Crystal record: LiNiAsO4 (I-4)

This crystal was built from LiMnAsO4 (I-4; itself made from LiMnPO4 by substitution) by replacing Mn by Ni.

PBE: plane-wave DFT (VASP), gave the structure
PET-OMat-S: machine-learned potential, relaxed for itself

Computing times, on virtual CPUs of a shared server
Method | k-points | One run
PBE (VASP) | 11×11×11 | 2.9 min on 4 CPUs
PET-OMat-S | n/a | under 1 s on 1 CPU
One run is the wall time to compute the 7-atom cell from scratch, at fixed geometry with those k-points, plus any analysis of its bands, orbitals and charges, which differs between methods.

The density of states is a broadened average over interpolated bands, and can be 20% or more from the value at the Fermi level itself. PBE often misses the gap of magnetic compounds like this one. Bulk LiNiAsO4 was computed with parallel spins. At its relaxed geometry under PBE, one antiparallel start ends within 15 meV per magnetic atom, so the true order is left open.

The crystal is tetragonal (I-4). Its primitive cell in POSCAR format:
LiNiAsO4
1.0
3.6658 0 3.5513
3.6658 0 -3.5513
-3.6658 3.5513 0
Li O Ni As
1 4 1 1
Direct
0.5 0.5 0
0.5884 0.0807 0.9009
0.3125 0.4116 0.4923
0.1798 0.6875 0.0991
0.9193 0.8202 0.5077
0 0 0
0.25 0.75 0.5

Property | PBE | PET-OMat-S
Formation energy (eV/atom) | −1.255 | n/a
Spin moment per atom (μB) | 0.29 | n/a
Volume per atom (Å³) | 13.21 | 13.29
Density of states at E_F (states/eV per atom) | 0.75 | n/a

It has no band gap in PBE, and the states at the Fermi level are mainly Ni d.

At 0 K, PET-OMat-S finds it unstable against strain.